Relaxed structures: CaPdAl6

In CaPdAl6, every Al atom was replaced by Mg, In or Sn. Each began in the structure of CaPdAl6, and the atoms and the lattice relaxed within its symmetry.

CaPdAl6 (P4/mmm), relaxed in PBEsol (VASP):
{"group": "P4/mmm", "cell": {"a": 4.197, "c": 8.675}, "sites": [["Al", "2h", 0.5, 0.5, 0.1461], ["Al", "4i", 0, 0.5, 0.3332], ["Ca", "1a", 0, 0, 0], ["Pd", "1b", 0, 0, 0.5]]}

CaPdAl6 (P4/mmm), relaxed in WC (GPAW):
{"group": "P4/mmm", "cell": {"a": 4.204, "c": 8.681}, "sites": [["Al", "2h", 0.5, 0.5, 0.1462], ["Al", "4i", 0, 0.5, 0.333], ["Ca", "1a", 0, 0, 0], ["Pd", "1b", 0, 0, 0.5]]}

CaPdAl6 (P4/mmm), relaxed in revTPSS (VASP):
{"group": "P4/mmm", "cell": {"a": 4.201, "c": 8.667}, "sites": [["Al", "2h", 0.5, 0.5, 0.1462], ["Al", "4i", 0, 0.5, 0.3329], ["Ca", "1a", 0, 0, 0], ["Pd", "1b", 0, 0, 0.5]]}

CaPdAl6 (P4/mmm), relaxed in AM05 (SIESTA):
{"group": "P4/mmm", "cell": {"a": 4.206, "c": 8.644}, "sites": [["Al", "2h", 0.5, 0.5, 0.1461], ["Al", "4i", 0, 0.5, 0.3324], ["Ca", "1a", 0, 0, 0], ["Pd", "1b", 0, 0, 0.5]]}

CaPdMg6 (P4/mmm), unstable to distortion according to a learned potential, relaxed in PBEsol (VASP):
{"group": "P4/mmm", "cell": {"a": 4.414, "c": 10.252}, "sites": [["Ca", "1a", 0, 0, 0], ["Mg", "2h", 0.5, 0.5, 0.1411], ["Mg", "4i", 0, 0.5, 0.3504], ["Pd", "1b", 0, 0, 0.5]]}

CaPdIn6 (P4/mmm), unstable to distortion according to a learned potential, relaxed in PBEsol (VASP):
{"group": "P4/mmm", "cell": {"a": 4.533, "c": 9.64}, "sites": [["Ca", "1a", 0, 0, 0], ["In", "2h", 0.5, 0.5, 0.1423], ["In", "4i", 0, 0.5, 0.3361], ["Pd", "1b", 0, 0, 0.5]]}

CaPdSn6 (P4/mmm), unstable to distortion according to a learned potential, relaxed in PBEsol (VASP):
{"group": "P4/mmm", "cell": {"a": 4.56, "c": 10.467}, "sites": [["Ca", "1a", 0, 0, 0], ["Pd", "1b", 0, 0, 0.5], ["Sn", "2h", 0.5, 0.5, 0.1435], ["Sn", "4i", 0, 0.5, 0.3439]]}

CaPdSn6 (P4/mmm), unstable to distortion according to a learned potential, relaxed in WC (GPAW):
{"group": "P4/mmm", "cell": {"a": 4.562, "c": 10.456}, "sites": [["Ca", "1a", 0, 0, 0], ["Pd", "1b", 0, 0, 0.5], ["Sn", "2h", 0.5, 0.5, 0.1435], ["Sn", "4i", 0, 0.5, 0.3437]]}

CaPdSn6 (P4/mmm), unstable to distortion according to a learned potential, relaxed in revTPSS (VASP):
{"group": "P4/mmm", "cell": {"a": 4.556, "c": 10.499}, "sites": [["Ca", "1a", 0, 0, 0], ["Pd", "1b", 0, 0, 0.5], ["Sn", "2h", 0.5, 0.5, 0.1439], ["Sn", "4i", 0, 0.5, 0.3449]]}

CaPdSn6 (P4/mmm), unstable to distortion according to a learned potential, relaxed in AM05 (SIESTA):
{"group": "P4/mmm", "cell": {"a": 4.585, "c": 10.5}, "sites": [["Ca", "1a", 0, 0, 0], ["Pd", "1b", 0, 0, 0.5], ["Sn", "2h", 0.5, 0.5, 0.1436], ["Sn", "4i", 0, 0.5, 0.3442]]}
